Relaxed structures: BPO4

In BPO4, every P atom was replaced by N or As. Each began in the structure of BPO4, and the atoms and the lattice relaxed within its symmetry.

BNO4 (I-4), relaxed in LDA (ABINIT):
{"group": "I-4", "cell": {"a": 3.951, "c": 5.952}, "sites": [["B", "2d", 0, 0.5, 0.75], ["N", "2a", 0, 0, 0], ["O", "8g", 0.173, 0.7676, 0.8753]]}

BAsO4 (I-4), held on the lattice of BPO4, relaxed in LDA (ABINIT):
{"group": "I-4", "cell": {"a": 4.309, "c": 6.617}, "sites": [["As", "2a", 0, 0, 0], ["B", "2d", 0, 0.5, 0.75], ["O", "8g", 0.1797, 0.7201, 0.8676]]}
